Relaxed structures: Al4CO4

In Al4CO4, one O atom in 16 (site 3 of 3) was replaced by N or F. All runs used one cell of 36 atoms, in which the atoms and the lattice relaxed.

N substituting for O (site 3 of 3) in Al4CO4 (Cmc21), 1 in 16, spin-polarized, relaxed in PBEsol (VASP):
36
Lattice="5.7839 0 0 0 -8.6152 0.0261 -2.8919 4.3362 -9.082" pbc="T T T"
Al -1.574 1.423 -9.057
Al 1.574 1.423 -9.057
O 0 -1.641 -8.587
O 2.892 2.647 -8.598
O -1.484 -3.696 -7.493
O 1.484 -3.696 -7.493
O -1.419 0.586 -7.449
O 1.419 0.586 -7.449
Al 2.892 -4.801 -7.174
Al 0 -0.495 -7.158
Al 0 -3.396 -6.452
Al 2.892 0.912 -6.408
C 2.892 -5.932 -5.584
C 0 -1.652 -5.58
O 0 -4.767 -5.359
O 2.892 -0.46 -5.302
Al -1.326 -5.679 -4.516
Al 1.326 -5.679 -4.516
Al 1.572 -1.411 -4.524
Al 4.212 -1.411 -4.524
O 2.892 -2.623 -4.062
N 0 1.703 -3.951
O 1.48 -4.806 -2.92
O 4.304 -4.806 -2.92
O 1.405 -0.662 -2.88
O 4.379 -0.662 -2.88
Al 2.892 -3.738 -2.62
Al 0 0.434 -2.618
Al 0 -5.169 -1.931
Al 2.892 -0.914 -1.869
C 0 -6.925 -1.052
C 2.892 -2.639 -1.002
O 2.892 -8.096 -0.82
O 0 -3.84 -0.774
Al 1.582 -7.182 -0.007
Al 4.202 -7.182 -0.007

F substituting for O (site 3 of 3) in Al4CO4 (Cmc21), 1 in 16, relaxed in PBEsol (VASP):
36
Lattice="5.8041 0 0 0 -8.526 -0.005 -2.9021 4.2577 -9.176" pbc="T T T"
Al -1.573 1.4 -9.165
Al 1.573 1.4 -9.165
O 0 -1.642 -8.676
O 2.902 2.614 -8.71
O -1.47 -3.699 -7.58
O 1.47 -3.699 -7.58
O -1.428 0.56 -7.553
O 1.428 0.56 -7.553
Al 2.902 -4.764 -7.313
Al 0 -0.513 -7.238
Al 0 -3.402 -6.533
Al 2.902 0.845 -6.511
C 2.902 2.628 -5.711
C 0 -1.67 -5.646
O 0 -4.798 -5.407
O 2.902 -0.514 -5.39
Al -1.409 -5.565 -4.622
Al 1.409 -5.565 -4.622
Al 1.571 -1.433 -4.586
Al 4.233 -1.433 -4.586
O 2.902 -2.634 -4.079
F 0 1.597 -4.1
O 1.471 -4.834 -2.977
O 4.333 -4.834 -2.977
O 1.419 -0.593 -2.96
O 4.385 -0.593 -2.96
Al 2.902 -3.74 -2.628
Al 0 0.396 -2.517
Al 0 -5.12 -1.914
Al 2.902 -0.871 -1.912
C 0 -6.865 -1.061
C 2.902 -2.607 -1.04
O 2.902 -8.004 -0.838
O 0 -3.769 -0.805
Al 1.584 -7.095 -0.004
Al 4.22 -7.095 -0.004
